Relaxed structures: CuSi

In CuSi, every Cu atom was replaced by Ag or Au. Each began in the structure of CuSi, and the atoms and the lattice relaxed within its symmetry.

CuSi (Immm), relaxed in r2SCAN+SOC (our DFT code):
{"group": "Immm", "cell": {"a": 2.507, "b": 3.647, "c": 12.094}, "sites": [["Cu", "4i", 0, 0, 0.1818], ["Si", "4i", 0, 0, 0.4005]]}

CuSi (Immm), relaxed in MS-PBEl (VASP):
{"group": "Immm", "cell": {"a": 2.508, "b": 3.62, "c": 12.129}, "sites": [["Cu", "4i", 0, 0, 0.184], ["Si", "4i", 0, 0, 0.4012]]}

CuSi (Immm), relaxed in HSEsol (our DFT code):
{"group": "Immm", "cell": {"a": 2.505, "b": 3.637, "c": 12.033}, "sites": [["Cu", "4i", 0, 0, 0.1808], ["Si", "4i", 0, 0, 0.401]]}

CuSi (Immm), relaxed in AM05 (SIESTA):
{"group": "Immm", "cell": {"a": 2.506, "b": 3.598, "c": 12.11}, "sites": [["Cu", "4i", 0, 0, 0.1863], ["Si", "4i", 0, 0, 0.4013]]}

AgSi (Immm), unstable to distortion according to a learned potential, relaxed in r2SCAN (our DFT code):
{"group": "Immm", "cell": {"a": 2.716, "b": 4.206, "c": 12.509}, "sites": [["Ag", "4i", 0, 0, 0.1549], ["Si", "4i", 0, 0, 0.4053]]}

AgSi (Immm), unstable to distortion according to a learned potential, relaxed in PBEsol (our DFT code):
{"group": "Immm", "cell": {"a": 2.708, "b": 4.074, "c": 12.414}, "sites": [["Ag", "4i", 0, 0, 0.1682], ["Si", "4i", 0, 0, 0.4047]]}

AgSi (Immm), unstable to distortion according to a learned potential, relaxed in r2SCAN+SOC (our DFT code):
{"group": "Immm", "cell": {"a": 2.716, "b": 4.202, "c": 12.51}, "sites": [["Ag", "4i", 0, 0, 0.155], ["Si", "4i", 0, 0, 0.4053]]}

AgSi (Immm), unstable to distortion according to a learned potential, relaxed in MS-PBEl (VASP):
{"group": "Immm", "cell": {"a": 2.723, "b": 4.105, "c": 12.465}, "sites": [["Ag", "4i", 0, 0, 0.1641], ["Si", "4i", 0, 0, 0.4053]]}

AgSi (Immm), unstable to distortion according to a learned potential, relaxed in HSEsol (our DFT code):
{"group": "Immm", "cell": {"a": 2.676, "b": 4.184, "c": 12.371}, "sites": [["Ag", "4i", 0, 0, 0.1597], ["Si", "4i", 0, 0, 0.404]]}

AgSi (Immm), unstable to distortion according to a learned potential, relaxed in HSE06 (our DFT code):
{"group": "Immm", "cell": {"a": 2.702, "b": 4.26, "c": 12.516}, "sites": [["Ag", "4i", 0, 0, 0.1542], ["Si", "4i", 0, 0, 0.4047]]}

AuSi (Immm), unstable to distortion according to a learned potential, relaxed in r2SCAN (our DFT code) (doubtful):
{"group": "Immm", "cell": {"a": 2.752, "b": 4.131, "c": 12.85}, "sites": [["Au", "4i", 0, 0, 0.1391], ["Si", "4i", 0, 0, 0.4074]]}

AuSi (Immm), unstable to distortion according to a learned potential, relaxed in PBEsol (our DFT code):
{"group": "Immm", "cell": {"a": 2.748, "b": 4.082, "c": 12.413}, "sites": [["Au", "4i", 0, 0, 0.1501], ["Si", "4i", 0, 0, 0.404]]}

AuSi (Immm), unstable to distortion according to a learned potential, relaxed in r2SCAN+SOC (our DFT code):
{"group": "Immm", "cell": {"a": 2.744, "b": 4.113, "c": 12.875}, "sites": [["Au", "4i", 0, 0, 0.1396], ["Si", "4i", 0, 0, 0.4076]]}

AuSi (Immm), unstable to distortion according to a learned potential, relaxed in MS-PBEl (VASP):
{"group": "Immm", "cell": {"a": 2.741, "b": 4.08, "c": 12.676}, "sites": [["Au", "4i", 0, 0, 0.1459], ["Si", "4i", 0, 0, 0.4061]]}

AuSi (Immm), unstable to distortion according to a learned potential, relaxed in HSEsol (our DFT code):
{"group": "Immm", "cell": {"a": 2.707, "b": 4.118, "c": 12.57}, "sites": [["Au", "4i", 0, 0, 0.1444], ["Si", "4i", 0, 0, 0.4057]]}

AuSi (Immm), unstable to distortion according to a learned potential, relaxed in HSE06 (our DFT code):
{"group": "Immm", "cell": {"a": 2.735, "b": 4.156, "c": 12.851}, "sites": [["Au", "4i", 0, 0, 0.1391], ["Si", "4i", 0, 0, 0.4075]]}

AuSi (Immm), unstable to distortion according to a learned potential, relaxed in AM05 (SIESTA):
{"group": "Immm", "cell": {"a": 2.783, "b": 4.062, "c": 12.207}, "sites": [["Au", "4i", 0, 0, 0.1594], ["Si", "4i", 0, 0, 0.4026]]}

AuSi (Immm), held on the lattice of CuSi, relaxed in r2SCAN (our DFT code):
{"group": "Immm", "cell": {"a": 2.508, "b": 3.646, "c": 12.096}, "sites": [["Au", "4i", 0, 0, 0.1691], ["Si", "4i", 0, 0, 0.41]]}

AuSi (Immm), held on the lattice of CuSi, relaxed in PBEsol (our DFT code):
{"group": "Immm", "cell": {"a": 2.507, "b": 3.614, "c": 12.086}, "sites": [["Au", "4i", 0, 0, 0.1708], ["Si", "4i", 0, 0, 0.4102]]}

AuSi (Immm), held on the lattice of CuSi, relaxed in r2SCAN+SOC (our DFT code):
{"group": "Immm", "cell": {"a": 2.507, "b": 3.647, "c": 12.095}, "sites": [["Au", "4i", 0, 0, 0.169], ["Si", "4i", 0, 0, 0.4099]]}

AuSi (Immm), held on the lattice of CuSi, relaxed in MS-PBEl (VASP):
{"group": "Immm", "cell": {"a": 2.508, "b": 3.62, "c": 12.126}, "sites": [["Au", "4i", 0, 0, 0.1709], ["Si", "4i", 0, 0, 0.4101]]}

AuSi (Immm), held on the lattice of CuSi, relaxed in HSEsol (our DFT code):
{"group": "Immm", "cell": {"a": 2.505, "b": 3.637, "c": 12.035}, "sites": [["Au", "4i", 0, 0, 0.17], ["Si", "4i", 0, 0, 0.4096]]}

AuSi (Immm), held on the lattice of CuSi, relaxed in HSE06 (our DFT code):
{"group": "Immm", "cell": {"a": 2.518, "b": 3.714, "c": 12.087}, "sites": [["Au", "4i", 0, 0, 0.1679], ["Si", "4i", 0, 0, 0.4089]]}
